Relaxed structures: CaGeO3

Superlattices of CaGeO3 and SrGeO3 were built with (110) interfaces. Each has n planes of Ca and then n of Sr, and n was varied. Each stands free: its atoms and lattice relaxed, so the two kinds of layer share one in-plane lattice. The two pure crystals are given unstrained, in the same structure.

SrCaGe2O6 (P4/mmm), 1 + 1 superlattice, unstable to distortion according to a learned potential, relaxed in HSE06:
{"group": "P4/mmm", "cell": {"a": 5.325, "c": 3.76}, "sites": [["Ca", "1c", 0.5, 0.5, 0], ["Ge", "2e", 0, 0.5, 0.5], ["O", "2f", 0, 0.5, 0], ["O", "4k", 0.2536, 0.2536, 0.5], ["Sr", "1a", 0, 0, 0]]}

SrCaGe2O6 (P4/mmm), 1 + 1 superlattice, unstable to distortion according to a learned potential, relaxed in PBEsol:
{"group": "P4/mmm", "cell": {"a": 5.335, "c": 3.767}, "sites": [["Ca", "1c", 0.5, 0.5, 0], ["Ge", "2e", 0, 0.5, 0.5], ["O", "2f", 0, 0.5, 0], ["O", "4k", 0.2538, 0.2538, 0.5], ["Sr", "1a", 0, 0, 0]]}

SrCaGe2O6 (P4/mmm), 1 + 1 superlattice, unstable to distortion according to a learned potential, relaxed in r2SCAN:
{"group": "P4/mmm", "cell": {"a": 5.331, "c": 3.764}, "sites": [["Ca", "1c", 0.5, 0.5, 0], ["Ge", "2e", 0, 0.5, 0.5], ["O", "2f", 0, 0.5, 0], ["O", "4k", 0.2538, 0.2538, 0.5], ["Sr", "1a", 0, 0, 0]]}

SrCaGe2O6 (P4/mmm), 1 + 1 superlattice, unstable to distortion according to a learned potential, relaxed in HISS:
{"group": "P4/mmm", "cell": {"a": 5.294, "c": 3.739}, "sites": [["Ca", "1c", 0.5, 0.5, 0], ["Ge", "2e", 0, 0.5, 0.5], ["O", "2f", 0, 0.5, 0], ["O", "4k", 0.2533, 0.2533, 0.5], ["Sr", "1a", 0, 0, 0]]}

SrCaGe2O6 (Pmma), 2 + 2 superlattice, unstable to distortion according to a learned potential, relaxed in PBEsol:
{"group": "Pmma", "cell": {"a": 5.336, "b": 3.771, "c": 10.657}, "sites": [["Ca", "2e", 0.25, 0, 0.8772], ["Ge", "2f", 0.25, 0.5, 0.123], ["Ge", "2f", 0.25, 0.5, 0.627], ["O", "2b", 0, 0.5, 0], ["O", "2d", 0, 0.5, 0.5], ["O", "2e", 0.25, 0, 0.1199], ["O", "2e", 0.25, 0, 0.6296], ["O", "4j", 0.0032, 0.5, 0.7534], ["Sr", "2e", 0.25, 0, 0.3732]]}

SrCaGe2O6 (Pmma), 2 + 2 superlattice, unstable to distortion according to a learned potential, relaxed in r2SCAN:
{"group": "Pmma", "cell": {"a": 5.332, "b": 3.768, "c": 10.649}, "sites": [["Ca", "2e", 0.25, 0, 0.877], ["Ge", "2f", 0.25, 0.5, 0.1228], ["Ge", "2f", 0.25, 0.5, 0.6272], ["O", "2b", 0, 0.5, 0], ["O", "2d", 0, 0.5, 0.5], ["O", "2e", 0.25, 0, 0.1201], ["O", "2e", 0.25, 0, 0.6295], ["O", "4j", 0.0032, 0.5, 0.7535], ["Sr", "2e", 0.25, 0, 0.3733]]}

SrCaGe2O6 (Pmma), 2 + 2 superlattice, unstable to distortion according to a learned potential, relaxed in HISS:
{"group": "Pmma", "cell": {"a": 5.295, "b": 3.743, "c": 10.577}, "sites": [["Ca", "2e", 0.25, 0, 0.8768], ["Ge", "2f", 0.25, 0.5, 0.123], ["Ge", "2f", 0.25, 0.5, 0.627], ["O", "2b", 0, 0.5, 0], ["O", "2d", 0, 0.5, 0.5], ["O", "2e", 0.25, 0, 0.1207], ["O", "2e", 0.25, 0, 0.629], ["O", "4j", 0.0028, 0.5, 0.7532], ["Sr", "2e", 0.25, 0, 0.3735]]}

SrGeO3 (Pm-3m), relaxed in HSE06:
{"group": "Pm-3m", "cell": {"a": 3.797}, "sites": [["Ge", "1b", 0.5, 0.5, 0.5], ["O", "3c", 0, 0.5, 0.5], ["Sr", "1a", 0, 0, 0]]}

SrGeO3 (Pm-3m), relaxed in HISS:
{"group": "Pm-3m", "cell": {"a": 3.774}, "sites": [["Ge", "1b", 0.5, 0.5, 0.5], ["O", "3c", 0, 0.5, 0.5], ["Sr", "1a", 0, 0, 0]]}
